Ti3MoS8 (Pmm2)

This crystal was derived from W3MoS8 (Pmm2; itself made from WS2 by substitution) by replacing W by Ti.

PBE+D3(BJ): plane-wave DFT (VASP), gave the structure
r2SCAN+rVV10: meta-GGA DFT (VASP), at the PBE+D3(BJ) geometry

Computing times, on virtual CPUs of a shared server
Method | k-points | One run
PBE+D3(BJ) (VASP) | 10×3×6 | 3.2 min on 2 CPUs
r2SCAN+rVV10 (VASP) | 10×3×6 | 5.4 min on 4 CPUs
HSEsol (VASP) | 5×2×3 | 11 min on 8 CPUs
One run is the wall time to compute the 12-atom cell from scratch, at fixed geometry with those k-points, plus any analysis of its bands, orbitals and charges, which differs between methods.

The density of states is a broadened average over interpolated bands, and can be 20% or more from the value at the Fermi level itself. The formation energy's elemental references include the S8 molecule.

Property | PBE+D3(BJ) | r2SCAN+rVV10
Formation energy (eV/atom) | −1.161 | n/a
Volume per atom (Å³) | 17.91 | n/a
Density of states within 0.4 eV of E_F (states/eV per atom) | 0.49 | 0.41

It has no band gap in PBE+D3(BJ), and the states at the Fermi level are mainly Ti d, Mo d and S p.

The crystal is orthorhombic (Pmm2). Its primitive cell in extended XYZ format, in Å:
12
Lattice="0 3.2502 0 0 0 11.6389 5.6815 0 0" pbc="T T T"
S 0.95 1.625 4.311
S 4.707 1.625 10.126
S 0.95 1.625 7.328
S 4.707 1.625 1.513
S 3.791 0 4.311
S 1.898 0 10.121
S 3.791 0 7.328
S 1.898 0 1.518
Mo 3.782 0 0
Ti 0.968 1.625 0
Ti 4.742 1.625 5.819
Ti 1.902 0 5.819